Relaxed structures: Ge

The crystal structure of Ge at 8 GPa was changed from diamond to R-3, P63/mmc or Ia-3. The composition was held, and the atoms and the lattice relaxed at 8 GPa within each structure's symmetry.

Ge (Fd-3m), at 8 GPa, relaxed in PBEsol (Quantum ESPRESSO):
{"group": "Fd-3m", "origin": 2, "cell": {"a": 5.496}, "sites": [["Ge", "8b", 0.125, 0.125, 0.625]]}

Ge (R-3), at 8 GPa, relaxed in PBEsol (Quantum ESPRESSO):
{"group": "R-3", "cell": {"a": 9.561, "c": 5.624}, "sites": [["Ge", "6c", 0, 0, 0.2798], ["Ge", "18f", 0.0394, 0.2666, 0.2228]]}

Ge (P63/mmc), at 8 GPa, relaxed in PBEsol (Quantum ESPRESSO):
{"group": "P6_3/mmc", "cell": {"a": 3.879, "c": 12.725}, "sites": [["Ge", "4e", 0, 0, 0.0932], ["Ge", "4f", "1/3", "2/3", 0.1559]]}

Ge (Ia-3), at 8 GPa, relaxed in PBEsol (Quantum ESPRESSO):
{"group": "Ia-3", "cell": {"a": 6.713}, "sites": [["Ge", "16c", 0.1458, 0.1458, 0.1458]]}
